Crystal record: LaScFe2O6 (R32)

LaScFe2O6 was modelled from LaBiFe2O6 (R32; itself made from LaAlO3 by substitution) by replacing Bi by Sc.

Structure relaxed by PBEsol in the program VASP. Relaxed separately: the machine-learned potential PET-OMat-S.

Computing times, on virtual CPUs of a shared server
Method | k-points | One run
PBEsol (VASP) | 7×7×7 | 3.1 min on 4 CPUs
PET-OMat-S | n/a | under 1 s on 1 CPU
One run is the wall time to compute the 10-atom cell from scratch, at fixed geometry with those k-points, plus any analysis of its bands, orbitals and charges, which differs between methods.

A machine-learned potential finds that this structure, once disturbed, distorts and gains at least 48 meV per atom. The density of states is a broadened average over interpolated bands, and can be 20% or more from the value at the Fermi level itself. PBEsol often misses the gap of magnetic compounds like this one. Bulk LaScFe2O6 was computed with parallel spins. At its relaxed geometry under PBEsol, one antiparallel start ends about 160 meV per magnetic atom higher, and no other order was tried.

Property | PBEsol | PET-OMat-S
Formation energy (eV/atom) | −2.385 | n/a
Spin moment per atom (μB) | 0.58 | n/a
Volume per atom (Å³) | 10.58 | 11.81
Density of states at E_F (states/eV per atom) | 0.50 | n/a

It has no band gap in PBEsol, and the states at the Fermi level are mainly Fe d.

At 0 K, PET-OMat-S finds it unstable, with imaginary vibration at the zone centre (down to 217i cm⁻¹).

data_LaScFe2O6
_symmetry_space_group_name_H-M 'R32'
_symmetry_Int_Tables_number 155
_cell_length_a 5.335
_cell_length_b 5.335
_cell_length_c 12.88
_cell_angle_alpha 90
_cell_angle_beta 90
_cell_angle_gamma 120
loop_
_atom_site_label
_atom_site_fract_x
_atom_site_fract_y
_atom_site_fract_z
O1 0 0.3868 0
O2 0 0.5597 0.5
Fe1 0 0 0.2492
La1 0 0 0.5
Sc1 0 0 0